Computed properties of Nb2Mo5W5 (P2/c)

Nb2Mo5W5 was built from TaW5 (C2/m) by replacing Ta by Nb, then making a 2 + 2 superlattice of W and Mo (010) planes.

We optimised the atoms and lattice with plane-wave r2SCAN, keeping the symmetry. For comparison we relaxed it with the hybrid HSE06, PBEsol and the machine-learned potential PET-OMat-S.

Computing times, on virtual CPUs of a shared AMD EPYC server
Method | k-points | One run
r2SCAN | 5×5×3 | 1.7 min on 2 CPUs
PBEsol | 5×5×3 | 70 s on 2 CPUs
HSE06 | 5×5×3 | 73 s on 12 CPUs
PET-OMat-S | n/a | under 1 s on 1 CPU
PBEsol+DMFT (w2dynamics) | 6×6×4 | not given
One run is the wall time to compute the 24-atom cell from scratch, at fixed geometry with those k-points, plus any analysis of its bands, orbitals and charges, which differs between methods. DMFT's k-points and times are for primitive cells, which can have fewer atoms, and one run covers its bands and all the iterations of its loop.

HSE06 tends to make a metal's bands too wide and its moments too large, so a GGA is often nearer to measurement. The density of states is a broadened average over interpolated bands, and can be 20% or more from the value at the Fermi level itself.

data_Nb2Mo5W5
_symmetry_space_group_name_H-M 'P2/c'
_symmetry_Int_Tables_number 13
_cell_length_a 6.353
_cell_length_b 6.366
_cell_length_c 10.069
_cell_angle_alpha 90
_cell_angle_beta 108.52
_cell_angle_gamma 90
loop_
_atom_site_label
_atom_site_fract_x
_atom_site_fract_y
_atom_site_fract_z
Nb1 0 0.3766 0.25
Nb2 0 0.1265 0.75
Mo1 0.5 0.3753 0.25
W1 0.5 0.1256 0.75
Mo2 0.1689 0.6248 0.0827
W2 0.169 0.1254 0.0827
Mo3 0.6633 0.6245 0.0807
W3 0.6633 0.1254 0.0809

Property | r2SCAN | HSE06 | PBEsol | PET-OMat-S
Formation energy (eV/atom) | −0.051 | −0.059 | −0.054 | −0.048
Volume per atom (Å³) | 16.09 | 15.93 | 15.79 | 16.32
Bulk modulus (GPa) | n/a | n/a | 281 | 255
Density of states within 0.4 eV of E_F (states/eV per atom) | 0.46 | 0.37 | 0.49 | n/a
Shear modulus (GPa) | n/a | n/a | 130 | 110
Debye temperature from elasticity (K) | n/a | n/a | 405 | 376

It has no band gap in r2SCAN, and the states at the Fermi level are mainly Mo d and W d. It has none in HSE06 either. Dynamical mean-field theory (PBEsol+DMFT in w2dynamics; U = 3.2 eV and J = 0.53 eV on Mo d; U = 3 eV and J = 0.48 eV on Nb d) describes the paramagnet at 600 K. Such results depend on U and J. The paramagnet is a Fermi liquid. It has a mass enhancement of 1.1 and no large unscreened d moment.

At 0 K, PBEsol finds no imaginary vibration at the zone centre.